Crystal record: RhCu2In (I-4m2)

The starting structure is a calculated one from the Alexandria database (agm003177347).

Method
r2SCAN: meta-GGA DFT (our DFT code), gave the structure
HSE06: hybrid DFT (our DFT code), at the r2SCAN geometry
PBEsol: plane-wave DFT (our DFT code), relaxed for itself
MACE-MPA-0: machine-learned potential, relaxed for itself

Computing times, on virtual CPUs of a shared AMD EPYC server
Method | k-points | One run
r2SCAN (our DFT code) | 12×12×12 | 61 s on 1 CPU
r2SCAN (GPAW) | 12×12×12 | not given
PBEsol (our DFT code) | 12×12×12 | 51 s on 1 CPU
r2SCAN+SOC (our DFT code) | 12×12×12 | 2.9 min on 1 CPU
HSE06 (our DFT code) | 11×11×11 | 56 s on 8 CPUs
MACE-MPA-0 | n/a | under 1 s on 1 CPU
One run is the wall time to compute the 4-atom cell from scratch, at fixed geometry with those k-points, plus any analysis of its bands, orbitals and charges, which differs between methods.

The Fermi velocity is from interpolated bands, which at times puts it 10 to 20% too low. HSE06 tends to make a metal's bands too wide and its moments too large, so a GGA is often nearer to measurement. The density of states is a broadened average over interpolated bands, and can be 20% or more from the value at the Fermi level itself.

Structure
data_RhCu2In
_symmetry_space_group_name_H-M 'I-4m2'
_symmetry_Int_Tables_number 119
_cell_length_a 3.927
_cell_length_b 3.927
_cell_length_c 7.375
_cell_angle_alpha 90
_cell_angle_beta 90
_cell_angle_gamma 90
loop_
_atom_site_label
_atom_site_fract_x
_atom_site_fract_y
_atom_site_fract_z
Cu1 0 0 0
Cu2 0 0.5 0.25
Rh1 0 0 0.5
In1 0.5 0 0.25

Stability
At 0 K, PBEsol finds no imaginary vibration at the zone centre.

Properties
Property | r2SCAN | HSE06 | PBEsol | MACE-MPA-0
Formation energy (eV/atom) | −0.152 | n/a | −0.118 | −0.121
Volume per atom (Å³) | 14.22 | n/a | 14.00 | 14.78
Bulk modulus (GPa) | n/a | n/a | 165 | 127
Density of states at E_F (states/eV per atom) | 0.32 | 0.26 | 0.35 | n/a
Shear modulus (GPa) | n/a | n/a | 48 | 41
Debye temperature from elasticity (K) | n/a | n/a | 302 | 279
Highest phonon at Γ (cm⁻¹) | n/a | n/a | 226 | 196
Mean Fermi velocity (10⁵ m/s) | 7.9 | 10.0 | 7.4 | n/a

It has no band gap in r2SCAN. It has none in HSE06 either.